Tetragonal ZrMnPt2 from first principles

The starting structure is a calculated one from the Alexandria database (agm002289078).

PBEsol: plane-wave DFT (VASP), gave the structure
PET-OMat-S: machine-learned potential, relaxed for itself

Computing times, on virtual CPUs of a shared Intel Xeon server
Method | k-points | One run
PBEsol (VASP) | 10×10×10 | not given
MS2 (GPAW) | 10×10×10 | 3.3 min on 8 CPUs
SCAN+rVV10 (VASP) | 10×10×10 | not given
RPA@PBEsol (VASP) | n/a | not given
PET-OMat-S | n/a | under 1 s on 1 CPU
PBEsol+DMFT (w2dynamics) | 14×14×14 | not given
One run is the wall time to compute the 4-atom cell from scratch, at fixed geometry with those k-points, plus any analysis of its bands, orbitals and charges, which differs between methods. The RPA's time for a cell covers about twenty starts of its program, on the primitive cell and several k-meshes, which count as one run. DMFT's k-points and times are for primitive cells, which can have fewer atoms, and one run covers its bands and all the iterations of its loop.

The formation energy's elemental references include antiferromagnetic fcc Mn. The anisotropy is the energy with the spins across an axis, as a mean over such directions, less that with them along it. Here that axis is the crystal's main axis of symmetry. It is the spin-orbit part alone, with no dipolar or shape energy, for a perfectly ordered crystal at 0 K, from the magnetic force theorem on a finer k-mesh than the one listed (in the first method, 16×16×16). In tests on 17 metals, PBEsol gave the measured sign for 16, but came within a factor of two for only 10. Bulk ZrMnPt2 was computed with parallel spins. At its relaxed geometry under PBEsol, the lower of two antiparallel starts ends about 165 meV per magnetic atom higher, and no other order was tried.

The crystal is tetragonal (P4/mmm). Its primitive cell in extended XYZ format, in Å:
4
Lattice="3.9641 0 0 0 3.9641 0 0 0 3.9387" pbc="T T T"
Mn 1.982 1.982 0
Zr 0 0 0
Pt 0 1.982 1.969
Pt 1.982 0 1.969

Method | Formation energy (eV/atom) | Spin moment per atom (μB) | Volume per atom (Å³) | Magnetocrystalline anisotropy (positive for an easy axis), in meV/atom
PBEsol | −0.755 | 0.72 | 15.47 | 0.332
PET-OMat-S | −0.774 | n/a | 16.03 | n/a

It has no band gap in PBEsol. With levels on about a quarter more k-points along each axis than its usual fine mesh, PBEsol gives a magnetocrystalline anisotropy (positive for an easy axis) of 0.360 meV/atom. SCAN+rVV10 in the program VASP disagrees on the formation energy, giving −1.012 eV/atom. Dynamical mean-field theory (PBEsol+DMFT in w2dynamics; U = 6 eV and J = 0.76 eV on Mn d) describes the paramagnet at 600 K. Such results depend on U and J. The paramagnet is a bad metal, in which d electrons of Mn scatter too strongly to form quasiparticles, so it has no mass enhancement. It has unscreened d moments of up to 3.0 μB.

At 0 K, PBEsol finds no imaginary vibration at the zone centre. The RPA's numerical error is about 5 meV per atom in a crystal with a clear gap and 15 in one without (40 in a magnetic metal), or at times three times that, so it doesn't resolve smaller differences. Its formation energies count from magnetic elements whose own energies can be 0.1 to 0.2 eV per atom off. In RPA@PBEsol (VASP), at the PBEsol geometry and so with some strain energy, this crystal's formation energy from the elements is −0.823 eV/atom.